Relaxed structures: Hf2MnIn

Films of Hf2MnIn with (110) faces were cut to different thicknesses. Each has the bulk's composition, and bare surfaces. Indices refer to the conventional cell of the ordered crystal (P4/mmm). The in-plane lattice was held at the bulk's, and all atoms relaxed.

The (110) surface of Hf2MnIn (P4/mmm), 4.4 Å film, relaxed in r2SCAN (VASP):
8
Lattice="7.1579 0 0 0 4.538 0 0 0 15.2139" pbc="T T F"
In 3.579 0 6.385
Hf 1.441 2.269 6.508
Hf 5.717 2.269 6.508
Mn 0 0 6.653
Mn 0 2.269 8.56
Hf 1.441 0 8.706
Hf 5.717 0 8.706
In 3.579 2.269 8.829

The (110) surface of Hf2MnIn (P4/mmm), 4.4 Å film, relaxed in PBEsol (Quantum ESPRESSO):
8
Lattice="7.407 0 0 0 4.4339 0 0 0 15.2139" pbc="T T F"
In 3.704 0 6.45
Hf 1.464 2.217 6.525
Hf 5.943 2.217 6.525
Mn 0 0 6.69
Mn 0 2.217 8.524
Hf 1.464 0 8.689
Hf 5.943 0 8.689
In 3.704 2.217 8.764

The (110) surface of Hf2MnIn (P4/mmm), 6.6 Å film, relaxed in r2SCAN (VASP):
12
Lattice="7.1579 0 0 0 4.538 0 0 0 17.4279" pbc="T T F"
In 3.579 0 6.264
Hf 1.429 2.269 6.415
Hf 5.729 2.269 6.415
Mn 0 0 6.637
Hf 1.499 0 8.714
Hf 5.659 0 8.714
Mn 0 2.269 8.714
In 3.579 2.269 8.714
Mn 0 0 10.791
Hf 1.429 2.269 11.013
Hf 5.729 2.269 11.013
In 3.579 0 11.163

The (110) surface of Hf2MnIn (P4/mmm), 6.6 Å film, relaxed in PBEsol (Quantum ESPRESSO):
12
Lattice="7.407 0 0 0 4.4339 0 0 0 17.4279" pbc="T T F"
In 3.704 0 6.333
Hf 1.438 2.217 6.462
Hf 5.969 2.217 6.462
Mn 0 0 6.679
Hf 1.525 0 8.714
Hf 5.882 0 8.714
Mn 0 2.217 8.714
In 3.704 2.217 8.714
Mn 0 0 10.748
Hf 1.438 2.217 10.966
Hf 5.969 2.217 10.966
In 3.704 0 11.095

The (110) surface of Hf2MnIn (P4/mmm), 8.9 Å film, relaxed in r2SCAN (VASP):
16
Lattice="7.1579 0 0 0 4.538 0 0 0 19.6418" pbc="T T F"
In 3.579 0 6.196
Hf 1.427 2.269 6.385
Hf 5.731 2.269 6.385
Mn 0 0 6.627
Hf 1.504 0 8.642
Hf 5.654 0 8.642
In 3.579 2.269 8.64
Mn 0 2.269 8.685
Mn 0 0 10.956
In 3.579 0 11.002
Hf 1.504 2.269 11
Hf 5.654 2.269 11
Mn 0 2.269 13.015
Hf 1.427 0 13.257
Hf 5.731 0 13.257
In 3.579 2.269 13.445

The (110) surface of Hf2MnIn (P4/mmm), 8.9 Å film, relaxed in PBEsol (Quantum ESPRESSO):
16
Lattice="7.407 0 0 0 4.4339 0 0 0 19.6418" pbc="T T F"
In 3.704 0 6.323
Hf 1.438 2.217 6.462
Hf 5.969 2.217 6.462
Mn 0 0 6.7
In 3.704 2.217 8.642
Hf 1.526 0 8.67
Hf 5.881 0 8.67
Mn 0 2.217 8.7
Mn 0 0 10.942
In 3.704 0 10.999
Hf 1.526 2.217 10.972
Hf 5.881 2.217 10.972
Mn 0 2.217 12.942
Hf 1.438 0 13.18
Hf 5.969 0 13.18
In 3.704 2.217 13.319
